Orthorhombic Dy2IrRu3Si4 from first principles

This crystal was derived from DyRu2Si2 (I4/mmm) by replacing 25% of the Ru by Ir in an ordered pattern.

Structure relaxed by PBEsol in the program VASP. Also run on that structure: r2SCAN (VASP). Relaxed separately: the machine-learned potential PET-OMat-S.

Computing times, on virtual CPUs of a shared Intel Xeon server
Method | k-points | One run
PBEsol (VASP) | 6×6×5 | not given
r2SCAN (VASP) | 6×6×5 | not given
PET-OMat-S | n/a | under 1 s on 1 CPU
PBEsol+DMFT (w2dynamics) | 8×8×6 | 14 min on 16 CPUs
One run is the wall time to compute the 10-atom cell from scratch, at fixed geometry with those k-points, plus any analysis of its bands, orbitals and charges, which differs between methods. DMFT's k-points and times are for primitive cells, which can have fewer atoms, and one run covers its bands and all the iterations of its loop.

PBEsol: Without U the 4f levels lie too near the Fermi level. r2SCAN: Without U the 4f levels lie too near the Fermi level. The density of states is a broadened average over interpolated bands, and can be 20% or more from the value at the Fermi level itself. The spins were started parallel, and another order may lie lower.

The crystal is orthorhombic (C222). Its primitive cell in POSCAR format:
Dy2IrRu3Si4
1.0
-2.0574 -2.0574 4.7949
2.0574 2.0574 4.7949
-4.1147 4.1147 0
Si Ir Ru Dy
4 1 3 2
Direct
0.3686 0.374 0.0024
0.874 0.8686 0.4976
0.126 0.1314 0.4976
0.6314 0.626 0.0024
0.5 0 0.75
0 0.5 0.25
0 0.5 0.75
0.5 0 0.25
0 0 0.9996
0.5 0.5 0.5004

Property | PBEsol | PET-OMat-S | r2SCAN
Formation energy (eV/atom) | −0.985 | −0.960 | n/a
Spin moment per atom (μB) | 0.95 | n/a | 0.95
Volume per atom (Å³) | 16.24 | 16.65 | n/a
Bulk modulus (GPa) | n/a | 161 | n/a
Density of states within 0.4 eV of E_F (states/eV per atom) | 1.25 | n/a | 0.74

It has no band gap in PBEsol, and the states at the Fermi level are mainly Dy f. OFR2 in the program VASP has no result, as it failed a test of convergence. Dynamical mean-field theory (PBEsol+DMFT in w2dynamics; U = 4.7 eV and J = 0.62 eV on Ru d; no 4f states) describes the paramagnet at 600 K. Such results depend on U and J. The paramagnet is a Fermi liquid. It has a mass enhancement of 1.1 and no large unscreened d moment.

At 0 K, PET-OMat-S finds no imaginary vibration in a supercell of 80 atoms.